Cd3Hg2S4Te (Imm2)

The starting structure is that of Cd5S4Te (I-4m2), with 2/5 of the Cd replaced by Hg in one ordered arrangement.

Method
Structure relaxed by HSE06 in our DFT code. Relaxed separately: r2SCAN (our DFT code) and the machine-learned potential PET-OMat-S.

Computing times, on virtual CPUs of a shared AMD EPYC server
Method | k-points | One run
HSE06 (our DFT code) | 6×6×6 | 1.7 min on 12 CPUs
r2SCAN (our DFT code) | 6×6×6 | 2.7 min on 1 CPU
r2SCAN+D3(BJ) (our DFT code) | 6×6×6 | 96 s on 1 CPU
HISS (our DFT code) | 4×4×4 | 76 s on 4 CPUs
PET-OMat-S | n/a | under 1 s on 1 CPU
One run is the wall time to compute the 10-atom cell from scratch, at fixed geometry with those k-points, plus any analysis of its bands, orbitals and charges, which differs between methods.

Spin-orbit coupling is left out of the properties listed below, though the crystal holds Hg and Te. The formation energy's elemental references include the S8 molecule.

Structure
The crystal is orthorhombic (Imm2). Its primitive cell in extended XYZ format, in Å:
10
Lattice="0 -4.2851 0 -4.2796 0 0 2.1398 2.1425 -14.9551" pbc="T T T"
S -2.14 0 -10.686
S 0 -2.143 -13.556
S 0 -2.143 -1.415
S -2.14 0 -4.232
Cd -2.14 -2.143 -9.271
Cd 0 0 -0.012
Cd -2.14 -2.143 -2.829
Te 0 -2.143 -7.475
Hg 0 0 -5.691
Hg 0 0 -12.131

Stability
At 0 K, PBEsol in our DFT code finds no imaginary vibration at the zone centre.

Properties
Property | Method and value
Band gap (eV) | HSE06 gives 0.71, r2SCAN gives 0.27
Formation energy (eV/atom) | HSE06 gives −0.531, r2SCAN gives −0.534, PET-OMat-S gives −0.403
Volume per atom (Å³) | HSE06 gives 27.43, r2SCAN gives 27.39, PET-OMat-S gives 28.33
Bulk modulus (GPa) | PET-OMat-S gives 47
Shear modulus (GPa) | PET-OMat-S gives 15

The hybrid HISS in our DFT code disagrees on the band gap, giving 1.01 eV. Local-orbital vdW-DF2 in the program SIESTA disagrees on the band gap, giving 0.00 eV.